Computed properties of Sc6Os3RuAu2 (I4mm)

This crystal was derived from Sc3Ru2Au (P4/mmm) by replacing 75% of the Ru by Os in an ordered pattern.

r2SCAN: meta-GGA DFT, gave the structure
PBEsol: plane-wave DFT, relaxed for itself
PET-OMAD-S: machine-learned potential, relaxed for itself

Computing times, on virtual CPUs of a shared AMD EPYC server
Method | k-points | One run
r2SCAN | 6×6×6 | 1.8 min on 1 CPU
PBEsol | 6×6×6 | 76 s on 1 CPU
r2SCAN+SOC | 6×6×6 | 2.7 min on 2 CPUs
PET-OMAD-S | n/a | under 1 s on 1 CPU
One run is the wall time to compute the 12-atom cell from scratch, at fixed geometry with those k-points, plus any analysis of its bands, orbitals and charges, which differs between methods.

The density of states is a broadened average over interpolated bands, and can be 20% or more from the value at the Fermi level itself.

The crystal is tetragonal (I4mm). Its primitive cell in extended XYZ format, in Å:
12
Lattice="-3.2721 3.2721 0 -3.2721 -3.2721 0 3.2721 0 9.683" pbc="T T T"
Sc 0 0 0.004
Sc -3.272 0 0.004
Sc 0 0 3.069
Sc -3.272 0 3.069
Sc 0 0 6.617
Sc -3.272 0 6.617
Os -1.636 -1.636 1.606
Os -1.636 1.636 1.604
Os -1.636 1.636 8.068
Ru -1.636 -1.636 8.061
Au -1.636 -1.636 4.848
Au -1.636 1.636 4.849

Formation energy (eV/atom): r2SCAN gives −0.680, PBEsol gives −0.595, PET-OMAD-S gives −0.594
Volume per atom (Å³): r2SCAN gives 17.28, PBEsol gives 16.85, PET-OMAD-S gives 16.83
Bulk modulus (GPa): PBEsol gives 153, PET-OMAD-S gives 139
Density of states within 0.4 eV of E_F (states/eV per atom): r2SCAN gives 0.40, PBEsol gives 0.44
Shear modulus (GPa): PBEsol gives 70, PET-OMAD-S gives 59
Debye temperature from elasticity (K): PBEsol gives 328, PET-OMAD-S gives 301

It has no band gap in r2SCAN.

At 0 K, r2SCAN finds no imaginary vibration at the zone centre.